Monoclinic Ti2Nb3MoN6 from first principles

This crystal was modelled from Ti2Nb3VN6 (Cm; itself made from TiN by substitution) by replacing V by Mo.

How was it computed?
Quantum ESPRESSO relaxed the cell in PBE, with GBRV 1.5 ultrasoft PBE pseudopotentials, cutoffs of 40 Ry for the orbitals and 320 Ry for the density, and Gaussian smearing of 0.1 eV. A copy was also relaxed with the machine-learned potential PET-OMat-S.

Computing times, on virtual CPUs of a shared Intel Xeon (Granite Rapids) server
Method | k-points | One run
PBE (Quantum ESPRESSO) | 9×9×6 | 3 min on 16 CPUs
r2SCAN (VASP) | 9×9×6 | not given
PET-OMat-S | n/a | under 1 s on 1 CPU
One run is the wall time to compute the 12-atom cell from scratch, at fixed geometry with those k-points, plus any analysis of its bands, orbitals and charges, which differs between methods.

A machine-learned potential finds that this structure, once disturbed, distorts and gains at least 18 meV per atom. The density of states is a broadened average over interpolated bands, and can be 20% or more from the value at the Fermi level itself.

What does the calculation predict?
Method | Formation energy (eV/atom) | Volume per atom (Å³) | Density of states within 0.4 eV of E_F (states/eV per atom)
PBE | −1.131 | 10.31 | 0.43
PET-OMat-S | −1.116 | 10.44 | n/a

It has no band gap in PBE, and the states at the Fermi level are mainly Nb d and Ti d.

What is known of its stability?
At 0 K, PET-OMat-S finds it unstable, with imaginary vibration at the zone centre (down to 85i cm⁻¹).

Where are the atoms?
data_Ti2Nb3MoN6
_symmetry_space_group_name_H-M 'Cm'
_symmetry_Int_Tables_number 8
_cell_length_a 9.874
_cell_length_b 4.337
_cell_length_c 6.103
_cell_angle_alpha 90
_cell_angle_beta 108.73
_cell_angle_gamma 90
loop_
_atom_site_label
_atom_site_fract_x
_atom_site_fract_y
_atom_site_fract_z
N1 0.4981 0 0.4948
N2 0.843 0 0.1685
N3 0.485 0 0.9991
N4 0.1825 0 0.833
N5 0.8224 0 0.6656
N6 0.1717 0 0.3372
Ti1 0.3386 0 0.6648
Ti2 0.3238 0 0.1566
Mo1 0.6582 0 0.8555
Nb1 0.0048 0 0.9867
Nb2 0.0052 0 0.5227
Nb3 0.6667 0 0.3155